Relaxed structures: Ge5Si3

One point defect at a time was put into Ge5Si3: Si vacancy (site 1 of 6); Si-on-Ge antisite (site 7 of 10); Ge vacancy (site 10 of 10). The perfect cell has 32 atoms. Its lattice was held, and the atoms relaxed.

Ge5Si3 (P1), relaxed in PBE (GPAW):
32
Lattice="-1.756 3.9918 6.6694 1.756 3.9918 -6.6694 -13.5198 1.9959 0.001" pbc="T T T"
Ge -0.791 3.992 -4.934
Ge -7.686 3.991 -4.368
Si -0.333 5.988 -3.61
Ge -11.5 3.992 -2.983
Ge -11.5 7.984 -2.983
Ge -4.079 5.988 -2.264
Si -7.458 3.992 -1.963
Si -7.458 7.983 -1.963
Si -1.696 1.996 -1.665
Si -10.942 5.987 -1.71
Si -1.696 5.988 -1.665
Si -5.165 3.992 -1.363
Ge -8.561 1.996 -1.11
Ge -8.561 5.987 -1.11
Ge -1.193 3.992 -0.36
Ge -12.314 1.996 0.277
Ge -12.314 5.987 0.277
Ge -4.963 3.992 1.068
Ge -4.963 7.984 1.068
Ge -8.345 1.996 1.36
Ge -8.345 5.987 1.36
Ge -11.848 3.991 1.646
Ge -11.848 7.983 1.646
Ge -2.547 3.992 1.735
Si -6.015 1.996 1.978
Si -6.015 5.988 1.978
Ge -9.442 3.991 2.301
Si -2.089 5.988 3.059
Ge -5.835 5.988 4.405
Si -12.698 5.987 4.96
Si -6.921 3.992 5.307
Ge -2.949 3.992 6.309

A neutral Si vacancy (site 1 of 6) in Ge5Si3 (P1), 32-atom cell, relaxed in PBE (GPAW):
31
Lattice="-1.756 3.9918 6.6694 1.756 3.9918 -6.6694 -13.5198 1.9959 0.001" pbc="T T T"
Ge -6.647 5.98 -5.304
Ge -0.864 3.989 -4.931
Si -0.348 5.992 -3.616
Ge -11.475 3.997 -2.986
Ge -11.478 7.979 -2.996
Ge -4.086 5.983 -2.284
Si -7.492 3.999 -2
Si -7.504 7.969 -2.003
Si -10.926 5.99 -1.683
Si -1.7 5.995 -1.662
Si -1.732 1.991 -1.648
Si -5.216 4.01 -1.379
Si -5.227 7.953 -1.398
Ge -8.559 1.994 -1.113
Ge -8.519 5.983 -1.036
Ge -1.246 4 -0.345
Ge -12.286 1.988 0.297
Ge -12.35 5.991 0.264
Ge -5.052 7.993 1.029
Ge -5.087 4.036 1.062
Ge -7.858 5.974 1.432
Ge -11.8 4.02 1.631
Ge -11.793 7.951 1.643
Ge -2.637 4.007 1.742
Si -6.08 2.004 1.962
Ge -9.346 4.082 2.257
Ge -9.336 7.875 2.26
Si -2.102 5.995 3.072
Ge -5.895 5.978 4.473
Si -12.702 5.985 4.956
Ge -2.956 3.988 6.341

A neutral Si-on-Ge antisite (site 7 of 10) in Ge5Si3 (P1), 32-atom cell, relaxed in PBE (GPAW):
32
Lattice="-1.756 3.9918 6.6694 1.756 3.9918 -6.6694 -13.5198 1.9959 0.001" pbc="T T T"
Ge -0.783 3.998 -4.926
Ge -7.688 3.991 -4.368
Si -0.286 5.988 -3.595
Ge -11.501 3.992 -2.984
Si -11.495 7.984 -2.982
Ge -4.073 5.987 -2.267
Si -7.464 3.993 -1.963
Si -7.451 7.982 -1.962
Si -1.697 1.997 -1.665
Si -10.954 6.016 -1.729
Si -1.685 5.987 -1.668
Si -5.166 3.993 -1.361
Si -5.157 7.982 -1.36
Ge -8.569 1.99 -1.117
Ge -8.57 5.993 -1.117
Ge -1.194 3.992 -0.358
Ge -12.316 1.995 0.277
Ge -12.316 5.988 0.277
Ge -4.958 3.989 1.072
Ge -4.959 7.987 1.073
Ge -8.355 1.997 1.356
Ge -8.349 5.986 1.356
Ge -11.851 7.983 1.645
Ge -11.87 3.992 1.671
Ge -2.539 3.986 1.743
Si -6.022 1.997 1.975
Si -6.014 5.987 1.976
Ge -9.45 3.992 2.304
Si -2.09 5.988 3.059
Ge -5.837 5.989 4.404
Si -12.709 5.959 4.94
Ge -2.951 3.992 6.311

A neutral Ge vacancy (site 10 of 10) in Ge5Si3 (P1), 32-atom cell, relaxed in PBE (GPAW):
31
Lattice="-1.756 3.9918 6.6694 1.756 3.9918 -6.6694 -13.5198 1.9959 0.001" pbc="T T T"
Ge -0.829 4.001 -4.943
Ge -7.624 3.988 -4.376
Si -0.307 5.983 -3.592
Ge -11.496 4.002 -3.015
Ge -11.485 7.979 -2.862
Ge -4.057 5.995 -2.258
Si -7.428 3.99 -1.971
Si -1.68 1.996 -1.651
Si -10.874 5.946 -1.7
Si -1.656 5.998 -1.626
Si -5.141 3.995 -1.364
Ge -8.513 1.989 -1.112
Ge -8.508 5.992 -1.108
Ge -1.12 3.976 -0.328
Ge -12.202 2.063 0.332
Ge -12.202 5.908 0.337
Ge -5.053 7.99 1.029
Ge -4.955 3.986 1.068
Ge -8.425 2.079 1.37
Ge -8.422 5.895 1.374
Ge -2.528 3.987 1.744
Ge -11.782 7.98 1.661
Si -6.06 2.022 1.984
Si -6.051 5.962 1.976
Ge -9.885 3.984 2.157
Si -2.099 5.997 3.056
Ge -5.829 5.984 4.403
Si -9.278 3.991 4.57
Si -12.639 6.033 4.958
Si -6.969 3.99 5.244
Ge -2.885 4.018 6.353
